Relaxed structures: Cu5Au5Sn2

Hydrostatic pressure was applied to Cu5Au5Sn2. The atoms and the lattice relaxed at each pressure.

Cu5Au5Sn2 (P2), relaxed in r2SCAN:
{"group": "P2", "cell": {"a": 5.405, "b": 4.711, "c": 7.489, "beta": 94.26}, "sites": [["Au", "1d", 0.5, 0.8523, 0.5], ["Au", "2e", 0.1704, 0.4749, 0.681], ["Au", "2e", 0.1758, 0.8608, 0.1554], ["Cu", "1a", 0, 0.3417, 0], ["Cu", "2e", 0.3358, 0.9884, 0.8323], ["Cu", "2e", 0.3383, 0.3524, 0.3363], ["Sn", "1b", 0, 0.9829, 0.5], ["Sn", "1c", 0.5, 0.4702, 0]]}

Cu5Au5Sn2 (P2), relaxed in PBEsol:
{"group": "P2", "cell": {"a": 5.366, "b": 4.689, "c": 7.418, "beta": 94.52}, "sites": [["Au", "1d", 0.5, 0.8484, 0.5], ["Au", "2e", 0.167, 0.4765, 0.6807], ["Au", "2e", 0.1752, 0.8608, 0.1555], ["Cu", "1a", 0, 0.3419, 0], ["Cu", "2e", 0.3366, 0.9884, 0.8313], ["Cu", "2e", 0.3405, 0.3514, 0.3377], ["Sn", "1b", 0, 0.9849, 0.5], ["Sn", "1c", 0.5, 0.4705, 0]]}

Cu5Au5Sn2 (P2), relaxed in HSE06:
{"group": "P2", "cell": {"a": 5.44, "b": 4.717, "c": 7.533, "beta": 94.25}, "sites": [["Au", "1d", 0.5, 0.8583, 0.5], ["Au", "2e", 0.1725, 0.8606, 0.1571], ["Au", "2e", 0.1743, 0.4717, 0.6785], ["Cu", "1a", 0, 0.3475, 0], ["Cu", "2e", 0.3333, 0.3574, 0.3347], ["Cu", "2e", 0.3356, 0.9835, 0.8335], ["Sn", "1b", 0, 0.9776, 0.5], ["Sn", "1c", 0.5, 0.4702, 0]]}

Cu5Au5Sn2 (P2), relaxed in HSEsol:
{"group": "P2", "cell": {"a": 5.375, "b": 4.658, "c": 7.436, "beta": 94.28}, "sites": [["Au", "1d", 0.5, 0.8585, 0.5], ["Au", "2e", 0.173, 0.8612, 0.1571], ["Au", "2e", 0.1739, 0.4719, 0.6785], ["Cu", "1a", 0, 0.3485, 0], ["Cu", "2e", 0.3334, 0.3577, 0.3349], ["Cu", "2e", 0.3353, 0.9825, 0.833], ["Sn", "1b", 0, 0.9784, 0.5], ["Sn", "1c", 0.5, 0.4682, 0]]}

Cu5Au5Sn2 (P2), at 2.5 GPa, relaxed in r2SCAN:
{"group": "P2", "cell": {"a": 5.378, "b": 4.679, "c": 7.441, "beta": 94.32}, "sites": [["Au", "1d", 0.5, 0.8539, 0.5], ["Au", "2e", 0.1708, 0.4746, 0.6804], ["Au", "2e", 0.1758, 0.8608, 0.1557], ["Cu", "1a", 0, 0.3429, 0], ["Cu", "2e", 0.3355, 0.9871, 0.8323], ["Cu", "2e", 0.3373, 0.3534, 0.3359], ["Sn", "1b", 0, 0.9828, 0.5], ["Sn", "1c", 0.5, 0.4687, 0]]}

Cu5Au5Sn2 (P2), at 2.5 GPa, relaxed in PBEsol:
{"group": "P2", "cell": {"a": 5.34, "b": 4.661, "c": 7.375, "beta": 94.57}, "sites": [["Au", "1d", 0.5, 0.8497, 0.5], ["Au", "2e", 0.1674, 0.4763, 0.6803], ["Au", "2e", 0.1752, 0.8607, 0.1558], ["Cu", "1a", 0, 0.3426, 0], ["Cu", "2e", 0.3363, 0.9876, 0.8315], ["Cu", "2e", 0.3397, 0.3522, 0.3372], ["Sn", "1b", 0, 0.9848, 0.5], ["Sn", "1c", 0.5, 0.4695, 0]]}

Cu5Au5Sn2 (P2), at 2.5 GPa, relaxed in HSE06:
{"group": "P2", "cell": {"a": 5.408, "b": 4.684, "c": 7.48, "beta": 94.28}, "sites": [["Au", "1d", 0.5, 0.8596, 0.5], ["Au", "2e", 0.1726, 0.8608, 0.1574], ["Au", "2e", 0.1745, 0.4713, 0.6781], ["Cu", "1a", 0, 0.3484, 0], ["Cu", "2e", 0.3328, 0.3581, 0.3344], ["Cu", "2e", 0.3355, 0.9825, 0.8336], ["Sn", "1b", 0, 0.9776, 0.5], ["Sn", "1c", 0.5, 0.469, 0]]}

Cu5Au5Sn2 (P2), at 2.5 GPa, relaxed in HSEsol:
{"group": "P2", "cell": {"a": 5.349, "b": 4.632, "c": 7.391, "beta": 94.34}, "sites": [["Au", "1d", 0.5, 0.8594, 0.5], ["Au", "2e", 0.1729, 0.8613, 0.1573], ["Au", "2e", 0.1741, 0.4715, 0.6783], ["Cu", "1a", 0, 0.3489, 0], ["Cu", "2e", 0.3329, 0.3582, 0.3346], ["Cu", "2e", 0.3355, 0.9819, 0.8333], ["Sn", "1b", 0, 0.9784, 0.5], ["Sn", "1c", 0.5, 0.4677, 0]]}

Cu5Au5Sn2 (P2), at 5 GPa, relaxed in r2SCAN:
{"group": "P2", "cell": {"a": 5.353, "b": 4.652, "c": 7.398, "beta": 94.36}, "sites": [["Au", "1d", 0.5, 0.8549, 0.5], ["Au", "2e", 0.171, 0.4744, 0.68], ["Au", "2e", 0.1758, 0.8609, 0.1559], ["Cu", "1a", 0, 0.3439, 0], ["Cu", "2e", 0.3353, 0.986, 0.8323], ["Cu", "2e", 0.3367, 0.3541, 0.3355], ["Sn", "1b", 0, 0.9827, 0.5], ["Sn", "1c", 0.5, 0.4676, 0]]}

Cu5Au5Sn2 (P2), at 5 GPa, relaxed in PBEsol:
{"group": "P2", "cell": {"a": 5.316, "b": 4.635, "c": 7.336, "beta": 94.61}, "sites": [["Au", "1d", 0.5, 0.8508, 0.5], ["Au", "2e", 0.1678, 0.4761, 0.6799], ["Au", "2e", 0.1753, 0.8607, 0.156], ["Cu", "1a", 0, 0.3433, 0], ["Cu", "2e", 0.3361, 0.9868, 0.8316], ["Cu", "2e", 0.3391, 0.3527, 0.3369], ["Sn", "1b", 0, 0.9847, 0.5], ["Sn", "1c", 0.5, 0.4686, 0]]}

Cu5Au5Sn2 (P2), at 5 GPa, relaxed in HSE06:
{"group": "P2", "cell": {"a": 5.379, "b": 4.656, "c": 7.434, "beta": 94.31}, "sites": [["Au", "1d", 0.5, 0.8602, 0.5], ["Au", "2e", 0.1727, 0.8612, 0.1575], ["Au", "2e", 0.1745, 0.4711, 0.6779], ["Cu", "1a", 0, 0.3492, 0], ["Cu", "2e", 0.3325, 0.3584, 0.3343], ["Cu", "2e", 0.3354, 0.9817, 0.8336], ["Sn", "1b", 0, 0.9777, 0.5], ["Sn", "1c", 0.5, 0.468, 0]]}

Cu5Au5Sn2 (P2), at 5 GPa, relaxed in HSEsol:
{"group": "P2", "cell": {"a": 5.324, "b": 4.606, "c": 7.352, "beta": 94.36}, "sites": [["Au", "1d", 0.5, 0.8601, 0.5], ["Au", "2e", 0.173, 0.8615, 0.1575], ["Au", "2e", 0.1743, 0.4713, 0.6781], ["Cu", "1a", 0, 0.3496, 0], ["Cu", "2e", 0.3326, 0.3586, 0.3344], ["Cu", "2e", 0.3355, 0.9812, 0.8334], ["Sn", "1b", 0, 0.9784, 0.5], ["Sn", "1c", 0.5, 0.4668, 0]]}

Cu5Au5Sn2 (P2), at 7.5 GPa, relaxed in r2SCAN:
{"group": "P2", "cell": {"a": 5.329, "b": 4.627, "c": 7.359, "beta": 94.39}, "sites": [["Au", "1d", 0.5, 0.8558, 0.5], ["Au", "2e", 0.1713, 0.4741, 0.6797], ["Au", "2e", 0.1757, 0.8611, 0.1561], ["Cu", "1a", 0, 0.3448, 0], ["Cu", "2e", 0.3352, 0.9852, 0.8324], ["Cu", "2e", 0.3361, 0.3546, 0.3353], ["Sn", "1b", 0, 0.9825, 0.5], ["Sn", "1c", 0.5, 0.4668, 0]]}

Cu5Au5Sn2 (P2), at 7.5 GPa, relaxed in PBEsol:
{"group": "P2", "cell": {"a": 5.294, "b": 4.611, "c": 7.3, "beta": 94.64}, "sites": [["Au", "1d", 0.5, 0.8516, 0.5], ["Au", "2e", 0.1681, 0.4759, 0.6797], ["Au", "2e", 0.1753, 0.8607, 0.1562], ["Cu", "1a", 0, 0.3439, 0], ["Cu", "2e", 0.336, 0.9862, 0.8317], ["Cu", "2e", 0.3385, 0.3532, 0.3365], ["Sn", "1b", 0, 0.9846, 0.5], ["Sn", "1c", 0.5, 0.4679, 0]]}

Cu5Au5Sn2 (P2), at 7.5 GPa, relaxed in HSE06:
{"group": "P2", "cell": {"a": 5.352, "b": 4.629, "c": 7.393, "beta": 94.33}, "sites": [["Au", "1d", 0.5, 0.8607, 0.5], ["Au", "2e", 0.1728, 0.8615, 0.1577], ["Au", "2e", 0.1746, 0.4709, 0.6778], ["Cu", "1a", 0, 0.3498, 0], ["Cu", "2e", 0.3322, 0.3588, 0.3341], ["Cu", "2e", 0.3354, 0.9811, 0.8336], ["Sn", "1b", 0, 0.9777, 0.5], ["Sn", "1c", 0.5, 0.4672, 0]]}

Cu5Au5Sn2 (P2), at 7.5 GPa, relaxed in HSEsol:
{"group": "P2", "cell": {"a": 5.301, "b": 4.582, "c": 7.316, "beta": 94.37}, "sites": [["Au", "1d", 0.5, 0.8606, 0.5], ["Au", "2e", 0.1731, 0.8618, 0.1576], ["Au", "2e", 0.1743, 0.4711, 0.678], ["Cu", "1a", 0, 0.3501, 0], ["Cu", "2e", 0.3324, 0.3589, 0.3343], ["Cu", "2e", 0.3354, 0.9807, 0.8334], ["Sn", "1b", 0, 0.9783, 0.5], ["Sn", "1c", 0.5, 0.466, 0]]}

Cu5Au5Sn2 (P2), at 10 GPa, relaxed in r2SCAN:
{"group": "P2", "cell": {"a": 5.307, "b": 4.603, "c": 7.324, "beta": 94.41}, "sites": [["Au", "1d", 0.5, 0.8565, 0.5], ["Au", "2e", 0.1715, 0.4739, 0.6795], ["Au", "2e", 0.1757, 0.8613, 0.1563], ["Cu", "1a", 0, 0.3455, 0], ["Cu", "2e", 0.3352, 0.9845, 0.8325], ["Cu", "2e", 0.3357, 0.3551, 0.3351], ["Sn", "1b", 0, 0.9823, 0.5], ["Sn", "1c", 0.5, 0.4661, 0]]}

Cu5Au5Sn2 (P2), at 10 GPa, relaxed in PBEsol:
{"group": "P2", "cell": {"a": 5.273, "b": 4.59, "c": 7.267, "beta": 94.66}, "sites": [["Au", "1d", 0.5, 0.8524, 0.5], ["Au", "2e", 0.1684, 0.4757, 0.6794], ["Au", "2e", 0.1753, 0.8607, 0.1564], ["Cu", "1a", 0, 0.3444, 0], ["Cu", "2e", 0.336, 0.9857, 0.8319], ["Cu", "2e", 0.338, 0.3535, 0.3363], ["Sn", "1b", 0, 0.9845, 0.5], ["Sn", "1c", 0.5, 0.4674, 0]]}

Cu5Au5Sn2 (P2), at 10 GPa, relaxed in HSE06:
{"group": "P2", "cell": {"a": 5.328, "b": 4.605, "c": 7.356, "beta": 94.35}, "sites": [["Au", "1d", 0.5, 0.8612, 0.5], ["Au", "2e", 0.1729, 0.8618, 0.1578], ["Au", "2e", 0.1746, 0.4707, 0.6777], ["Cu", "1a", 0, 0.3504, 0], ["Cu", "2e", 0.332, 0.359, 0.334], ["Cu", "2e", 0.3354, 0.9806, 0.8336], ["Sn", "1b", 0, 0.9777, 0.5], ["Sn", "1c", 0.5, 0.4664, 0]]}

Cu5Au5Sn2 (P2), at 10 GPa, relaxed in HSEsol:
{"group": "P2", "cell": {"a": 5.28, "b": 4.559, "c": 7.283, "beta": 94.38}, "sites": [["Au", "1d", 0.5, 0.8611, 0.5], ["Au", "2e", 0.1732, 0.8621, 0.1577], ["Au", "2e", 0.1743, 0.4709, 0.6779], ["Cu", "1a", 0, 0.3507, 0], ["Cu", "2e", 0.3322, 0.3592, 0.3342], ["Cu", "2e", 0.3354, 0.9802, 0.8334], ["Sn", "1b", 0, 0.9782, 0.5], ["Sn", "1c", 0.5, 0.4653, 0]]}
